Relaxed structures: TiWN2

In TiWN2, every Ti atom was replaced by V, Zr or Hf. Each began in the structure of TiWN2, and the atoms and the lattice relaxed within its symmetry.

TiWN2 (P3m1), unstable to distortion according to a learned potential, relaxed in PBEsol (VASP):
{"group": "P3m1", "cell": {"a": 3.028, "c": 5.863}, "sites": [["N", "1a", 0, 0, 0.5395], ["N", "1c", "2/3", "1/3", 0.0034], ["Ti", "1a", 0, 0, 0.8669], ["W", "1c", "2/3", "1/3", 0.3403]]}

VWN2 (P3m1), spin-polarized, unstable to distortion according to a learned potential, relaxed in PBEsol (VASP):
{"group": "P3m1", "cell": {"a": 2.982, "c": 5.759}, "sites": [["N", "1a", 0, 0, 0.5463], ["N", "1c", "2/3", "1/3", 0.996], ["V", "1a", 0, 0, 0.8689], ["W", "1c", "2/3", "1/3", 0.3389]]}

HfWN2 (P3m1), held on the lattice of TiWN2, relaxed in PBEsol (VASP):
{"group": "P3m1", "cell": {"a": 3.028, "c": 5.863}, "sites": [["Hf", "1a", 0, 0, 0.8579], ["N", "1a", 0, 0, 0.5237], ["N", "1c", "2/3", "1/3", 0.0231], ["W", "1c", "2/3", "1/3", 0.3453]]}
